Cs2Rb4Fe2O5 (C2/m)

The starting structure is that of Cs4Rb2Fe2O5 (C2/m), with the Cs on one of its sites replaced by Rb.

VASP relaxed the atoms and the lattice in PBE+U, with PBE PAW potentials (O, Fe_pv, Rb_sv, Cs_sv), a 520 eV cutoff, Gaussian smearing of 0.05 eV, U = 5.3 eV on Fe d and 4×4×3 k-points along the computed cell's own vectors. r2SCAN was run once at that geometry, with no U, from the same starting spins. The spins are collinear and spin–orbit coupling is left out, so no moment has an orbital part. An atom's moment is the part within a sphere round it, so the atoms' moments needn't add up to the cell's. In a test, such moments on V to Ni lay typically 0.2 to 0.4 μB from measured ordered moments. In a test, a search of spin orders like the one below ended with antiparallel spins for three in four known antiferromagnets, and with parallel ones for seven in eight ferromagnets.

Computing times, on virtual CPUs of a shared Intel Xeon server
Method | k-points | Work | Runs | Total CPU time
PBE+U (VASP) | 4×4×3 | 1 cell of 13 atoms, relaxed | 8 | 3.5 h
r2SCAN (VASP) | 4×4×3 | 1 cell of 13 atoms, fixed geometry | 1 | 29 min
A total includes any relaxation, mostly from another method's geometry, and further runs for band edges, spin states, other properties or references, whose cells and meshes can differ.

The PBE+U formation energy is against the pure elements, each relaxed by the same method but with no U on Fe. It includes the fitted corrections of Wang et al. (2021) that the Materials Project uses: −0.687 eV for each O and −2.256 eV for each Fe. In a test on known compounds, such values lay typically 0.05 eV per atom from measured enthalpies, and over 0.18 in one case of ten. It doesn't show whether the crystal is stable against other compounds.

Property | Method and value
Net spin moment of the 13-atom cell | PBE+U gives 0.00 μB, r2SCAN gives 0.00 μB
Formation energy | PBE+U gives −1.451 eV/atom
Volume | PBE+U gives 24.43 Å³ per atom

In PBE+U the state given has antiparallel spins that cancel, and a gap at the computed k-points. Its spins started with sizes of 5 μB on Fe. The crystal was first relaxed from a start with parallel spins, and two other patterns of signs were then tried at that geometry. The lower lay 36 meV per atom of Fe below the first state, so it was relaxed in its turn and is the one given. The first had parallel spins, with a net moment of 8.00 μB for this cell. An order that wasn't tried may lie lower. The relaxation kept the symmetry of the atoms and their starting spins. Any distortions of under 0.02 Å were then averaged out.

The crystal is monoclinic (C2/m). Its 13-atom cell in JSON:
{"lattice_angstrom": [[3.6312, -6.0788, 0.046], [3.6312, 6.0788, 0.046], [-0.3364, 0.0, 7.1909]], "species": ["O", "O", "O", "O", "O", "Fe", "Fe", "Rb", "Rb", "Rb", "Rb", "Cs", "Cs"], "fractional": [[0.0, 0.0, 0.0], [0.5673, 0.8413, 0.7289], [0.4327, 0.1587, 0.2711], [0.1587, 0.4327, 0.2711], [0.8413, 0.5673, 0.7289], [0.8027, 0.8027, 0.8121], [0.1973, 0.1973, 0.1879], [0.7809, 0.2191, 0.5], [0.2191, 0.7809, 0.5], [0.762, 0.238, 0.0], [0.238, 0.762, 0.0], [0.3401, 0.3401, 0.6977], [0.6599, 0.6599, 0.3023]]}

Spin moments in μB, in the same order of atoms:
PBE+U: 0.00 0.08 −0.08 −0.08 0.08 3.65 −3.65 0.00 0.00 0.00 0.00 0.00 0.00
r2SCAN: 0.00 0.15 −0.15 −0.15 0.15 3.47 −3.47 0.00 0.00 0.00 0.00 0.00 0.00